Relaxed structures: Hf2Ge

Biaxial strain was applied to Hf2Ge in the (100) plane. Positive strain is tensile. The atoms and the rest of the lattice relaxed, so that the only stress is the imposed one.

Hf2Ge (I4/mcm), -1.5% biaxial strain in the (100) plane, relaxed in r2SCAN (VASP):
{"group": "Ibam", "cell": {"a": 6.495, "b": 6.654, "c": 5.19}, "sites": [["Ge", "4a", 0, 0, 0.25], ["Hf", "8j", 0.1538, 0.3441, 0]]}

Hf2Ge (I4/mcm), -1.5% biaxial strain in the (100) plane, relaxed in PBEsol (VASP):
{"group": "Ibam", "cell": {"a": 6.45, "b": 6.613, "c": 5.162}, "sites": [["Ge", "4a", 0, 0, 0.25], ["Hf", "8j", 0.1539, 0.3439, 0]]}

Hf2Ge (I4/mcm), -1.5% biaxial strain in the (100) plane, relaxed in PBE (CP2K):
{"group": "Ibam", "cell": {"a": 6.537, "b": 6.698, "c": 5.231}, "sites": [["Ge", "4a", 0, 0, 0.25], ["Hf", "8j", 0.1539, 0.3438, 0]]}

Hf2Ge (I4/mcm), +1.5% biaxial strain in the (100) plane, relaxed in r2SCAN (VASP):
{"group": "Ibam", "cell": {"a": 6.538, "b": 6.693, "c": 5.348}, "sites": [["Ge", "4a", 0, 0, 0.25], ["Hf", "8j", 0.1542, 0.3437, 0.5]]}

Hf2Ge (I4/mcm), +1.5% biaxial strain in the (100) plane, relaxed in PBEsol (VASP):
{"group": "Ibam", "cell": {"a": 6.486, "b": 6.647, "c": 5.32}, "sites": [["Ge", "4a", 0, 0, 0.25], ["Hf", "8j", 0.1543, 0.3434, 0.5]]}

Hf2Ge (I4/mcm), +1.5% biaxial strain in the (100) plane, relaxed in PBE (CP2K):
{"group": "Ibam", "cell": {"a": 6.576, "b": 6.736, "c": 5.39}, "sites": [["Ge", "4a", 0, 0, 0.25], ["Hf", "8j", 0.1544, 0.3433, 0.5]]}

Hf2Ge (I4/mcm), +3% biaxial strain in the (100) plane, relaxed in r2SCAN (VASP):
{"group": "Ibam", "cell": {"a": 6.48, "b": 6.792, "c": 5.427}, "sites": [["Ge", "4a", 0, 0, 0.25], ["Hf", "8j", 0.1534, 0.3423, 0.5]]}

Hf2Ge (I4/mcm), +3% biaxial strain in the (100) plane, relaxed in PBEsol (VASP):
{"group": "Ibam", "cell": {"a": 6.422, "b": 6.745, "c": 5.398}, "sites": [["Ge", "4a", 0, 0, 0.25], ["Hf", "8j", 0.1534, 0.3418, 0.5]]}

Hf2Ge (I4/mcm), +3% biaxial strain in the (100) plane, relaxed in PBE (CP2K):
{"group": "Ibam", "cell": {"a": 6.515, "b": 6.836, "c": 5.47}, "sites": [["Ge", "4a", 0, 0, 0.25], ["Hf", "8j", 0.1536, 0.3419, 0.5]]}

Hf2Ge (I4/mcm), +3% biaxial strain in the (100) plane, other dimensions held, relaxed in r2SCAN (VASP):
{"group": "Ibam", "cell": {"a": 6.594, "b": 6.792, "c": 5.427}, "sites": [["Ge", "4a", 0, 0, 0.25], ["Hf", "8j", 0.1541, 0.3434, 0.5]]}

Hf2Ge (I4/mcm), +3% biaxial strain in the (100) plane, other dimensions held, relaxed in PBEsol (VASP):
{"group": "Ibam", "cell": {"a": 6.549, "b": 6.745, "c": 5.398}, "sites": [["Ge", "4a", 0, 0, 0.25], ["Hf", "8j", 0.1542, 0.3431, 0.5]]}

Hf2Ge (I4/mcm), +3% biaxial strain in the (100) plane, other dimensions held, relaxed in PBE (CP2K):
{"group": "Ibam", "cell": {"a": 6.636, "b": 6.836, "c": 5.47}, "sites": [["Ge", "4a", 0, 0, 0.25], ["Hf", "8j", 0.1542, 0.3431, 0.5]]}
